Relaxed structures: Co3Cu4

The amount of Ni in Co3Cu4 was varied, by putting it in place of one Co atom (site 2 of 2) in cells of 28 and 14 atoms. In each cell the atoms and the lattice relaxed.

Co3Cu4 (R-3m), spin-polarized, relaxed in r2SCAN:
{"group": "R-3m", "cell": {"a": 2.482, "c": 44.337}, "sites": [["Co", "3b", 0, 0, 0.5], ["Co", "6c", 0, 0, 0.0713], ["Cu", "6c", 0, 0, 0.2143], ["Cu", "6c", 0, 0, 0.3571]]}

Ni substituting for Co (site 2 of 2) in Co3Cu4 (R-3m), 8.33% Ni, spin-polarized, relaxed in r2SCAN:
{"group": "R-3m", "cell": {"a": 4.957, "c": 44.354}, "sites": [["Co", "6c", 0, 0, 0.4286], ["Co", "9e", 0, 0.5, 0], ["Co", "18h", 0.0001, 0.5, 0.4286], ["Cu", "6c", 0, 0, 0.1429], ["Cu", "6c", 0, 0, 0.2857], ["Cu", "18h", 0.0001, 0.5, 0.7142], ["Cu", "18h", 0.0001, 0.5, 0.1428], ["Ni", "3a", 0, 0, 0]]}

Ni substituting for Co (site 2 of 2) in Co3Cu4 (R-3m), 8.33% Ni, spin-polarized, relaxed in PBEsol:
{"group": "R-3m", "cell": {"a": 4.938, "c": 43.437}, "sites": [["Co", "6c", 0, 0, 0.0717], ["Co", "9d", 0, 0.5, 0.5], ["Co", "18h", 0.0004, 0.5002, 0.0716], ["Cu", "6c", 0, 0, 0.2142], ["Cu", "6c", 0, 0, 0.3574], ["Cu", "18h", 0.0001, 0.5, 0.6425], ["Cu", "18h", 0.0002, 0.5001, 0.2141], ["Ni", "3b", 0, 0, 0.5]]}

Ni substituting for Co (site 2 of 2) in Co3Cu4 (R-3m), 16.7% Ni, spin-polarized, relaxed in r2SCAN:
14
Lattice="2.4796 0 0 -1.2398 -2.1474 0 -1.2398 0.7158 -29.4415" pbc="T T T"
Cu 0 0 -28.346
Co 0 -1.432 -26.236
Cu -1.24 -0.716 -24.132
Ni 0 0 -22.081
Cu 0 -1.432 -20.031
Co -1.24 -0.716 -17.926
Cu 0 0 -15.816
Cu 0 -1.432 -13.703
Co 1.24 -0.716 -11.593
Cu 0 0 -9.477
Co 0 -1.432 -7.36
Cu 1.24 -0.716 -5.243
Co 0 0 -3.127
Cu 0 -1.432 -1.017

Ni substituting for Co (site 2 of 2) in Co3Cu4 (R-3m), 16.7% Ni, spin-polarized, relaxed in PBEsol:
14
Lattice="2.4691 0 0 -1.2346 -2.1383 0 -1.2346 0.7128 -28.9247" pbc="T T T"
Cu 0 0 -27.858
Co 0 -1.426 -25.795
Cu -1.235 -0.713 -23.73
Ni 0 0 -21.694
Cu 0 -1.426 -19.657
Co -1.235 -0.713 -17.592
Cu 0 0 -15.529
Cu 0 -1.426 -13.435
Co 1.235 -0.713 -11.371
Cu 0 0 -9.302
Co 0 -1.426 -7.231
Cu 1.235 -0.713 -5.161
Co 0 0 -3.092
Cu 0 -1.426 -1.028
